Relaxed structures: Ba4Ti2PtO10

In Ba4Ti2PtO10, one Ba atom in 8 (9-fold site) was replaced by K or La. All runs used one cell of 34 atoms, in which the atoms and the lattice relaxed.

K substituting for Ba (9-fold site) in Ba4Ti2PtO10 (Cmce), 1 in 8, spin-polarized, relaxed in PBEsol:
34
Lattice="-5.7268 0 0 -2.8634 6.6936 0.0407 0 -0.0802 -13.0225" pbc="T T T"
Pt -2.863 6.608 -12.976
O -7.285 5.177 -12.444
O -4.168 5.177 -12.444
Ba -5.727 3.105 -11.822
Ba -2.863 0.354 -11.177
O -5.727 0.459 -11.088
O -2.863 2.985 -10.969
Ti -2.863 4.749 -10.961
O -7.166 5.013 -9.711
O -4.288 5.013 -9.711
O -2.863 0.447 -8.451
Ti -5.727 4.791 -8.503
Ba -5.727 0.357 -8.351
O -5.727 3.023 -8.352
Ba -2.863 3.105 -7.807
O -7.028 5.192 -6.966
O -4.426 5.192 -6.966
Pt -5.727 6.638 -6.466
O -4.169 1.386 -6.019
O -1.558 1.386 -6.019
Ba -5.727 3.49 -5.152
O -2.863 3.572 -4.721
Ba -2.863 6.244 -4.595
Ti -2.863 1.818 -4.475
O -5.727 6.143 -4.518
O -4.313 1.62 -3.284
O -1.414 1.62 -3.284
Ti -5.727 1.881 -2.016
O -5.727 3.63 -1.902
O -2.863 6.219 -1.878
Ba -5.727 6.277 -1.783
K -2.863 3.543 -1.364
O -4.44 1.434 -0.493
O -1.286 1.434 -0.493
